Relaxed structures: GeSi3O8

In GeSi3O8, one Si atom in 9 (site 1 of 2) was replaced by Al, Ga or Ag. All runs used one cell of 36 atoms, in which the atoms and the lattice relaxed.

Al substituting for Si (site 1 of 2) in GeSi3O8 (Immm), 1 in 9, relaxed in PBEsol (VASP):
{"group": "Immm", "cell": {"a": 6.0, "b": 6.076, "c": 16.474}, "sites": [["Al", "2d", 0, 0.5, 0], ["Ge", "2b", 0, 0.5, 0.5], ["Ge", "4j", 0, 0.5, 0.166], ["O", "4g", 0, 0.1868, 0], ["O", "4h", 0, 0.1878, 0.5], ["O", "8l", 0, 0.1872, 0.1662], ["O", "8l", 0, 0.1927, 0.3313], ["O", "8m", 0.1972, 0.5, 0.4126], ["O", "8m", 0.1981, 0.5, 0.254], ["O", "8m", 0.2067, 0.5, 0.0838], ["Si", "4i", 0, 0, 0.0822], ["Si", "4i", 0, 0, 0.2488], ["Si", "4i", 0, 0, 0.4154], ["Si", "4j", 0, 0.5, 0.3329]]}

Ga substituting for Si (site 1 of 2) in GeSi3O8 (Immm), 1 in 9, relaxed in PBEsol (VASP):
{"group": "Immm", "cell": {"a": 6.02, "b": 6.099, "c": 16.538}, "sites": [["Ga", "2d", 0, 0.5, 0], ["Ge", "2b", 0, 0.5, 0.5], ["Ge", "4j", 0, 0.5, 0.1674], ["O", "4g", 0, 0.1825, 0], ["O", "4h", 0, 0.1869, 0.5], ["O", "8l", 0, 0.1869, 0.1662], ["O", "8l", 0, 0.193, 0.3306], ["O", "8m", 0.1966, 0.5, 0.4125], ["O", "8m", 0.198, 0.5, 0.2546], ["O", "8m", 0.2102, 0.5, 0.0871], ["Si", "4i", 0, 0, 0.0826], ["Si", "4i", 0, 0, 0.2486], ["Si", "4i", 0, 0, 0.4148], ["Si", "4j", 0, 0.5, 0.3332]]}

Ag substituting for Si (site 1 of 2) in GeSi3O8 (Immm), 1 in 9, spin-polarized, relaxed in PBEsol (VASP):
{"group": "Immm", "cell": {"a": 6.044, "b": 6.111, "c": 16.668}, "sites": [["Ag", "2d", 0, 0.5, 0], ["Ge", "2b", 0, 0.5, 0.5], ["Ge", "4j", 0, 0.5, 0.1707], ["O", "4g", 0, 0.1718, 0], ["O", "4h", 0, 0.1855, 0.5], ["O", "8l", 0, 0.187, 0.1673], ["O", "8l", 0, 0.1922, 0.331], ["O", "8m", 0.1965, 0.5, 0.4125], ["O", "8m", 0.1977, 0.5, 0.2555], ["O", "8m", 0.2119, 0.5, 0.0913], ["Si", "4i", 0, 0, 0.0864], ["Si", "4i", 0, 0, 0.2494], ["Si", "4i", 0, 0, 0.4149], ["Si", "4j", 0, 0.5, 0.3339]]}
